Computed properties of Ta2NbWO6 (Cm)

Ta2NbWO6 was derived from TaNbO3 (Cm; itself made from Nb2O3 by substitution) by replacing 50% of the Nb by W in an ordered pattern.

Method
The geometry is from PBEsol (VASP, 520 eV cutoff) under symmetry constraints. Values from the machine-learned potential PET-MAD-S 1.6 follow a separate relaxation.

Computing times, on virtual CPUs of a shared server
Method | k-points | One run
PBEsol (VASP) | 12×12×5 | 3.2 min on 4 CPUs
revTPSS (VASP) | 12×12×5 | 2.8 min on 12 CPUs
PET-MAD-S 1.6 | n/a | under 1 s on 1 CPU
One run is the wall time to compute the 10-atom cell from scratch, at fixed geometry with those k-points, plus any analysis of its bands, orbitals and charges, which differs between methods.

The density of states is a broadened average over interpolated bands, and can be 20% or more from the value at the Fermi level itself.

Structure
data_Ta2NbWO6
_symmetry_space_group_name_H-M 'Cm'
_symmetry_Int_Tables_number 8
_cell_length_a 11.837
_cell_length_b 2.769
_cell_length_c 7.466
_cell_angle_alpha 90
_cell_angle_beta 113.88
_cell_angle_gamma 90
loop_
_atom_site_label
_atom_site_fract_x
_atom_site_fract_y
_atom_site_fract_z
O1 0.1424 0 0.5606
O2 0.8607 0 0.4438
O3 0.1852 0 0.148
O4 0.8159 0 0.8508
O5 0.4722 0 0.2087
O6 0.5277 0 0.7966
W1 0.1622 0 0.8424
Nb1 0.658 0 0.3532
Ta1 0.8354 0 0.1526
Ta2 0.3403 0 0.6434

Properties
Method | Formation energy (eV/atom) | Volume per atom (Å³) | Bulk modulus (GPa) | Density of states within 0.4 eV of E_F (states/eV per atom)
PBEsol | −2.156 | 11.19 | n/a | 0.28
PET-MAD-S 1.6 | n/a | 11.30 | 209 | n/a

It has no band gap in PBEsol, and the states at the Fermi level are mainly W d, Ta d and Nb d.

Stability
At 0 K, PET-MAD-S 1.6 finds it unstable, with imaginary vibration in a supercell of 80 atoms (down to 171i cm⁻¹).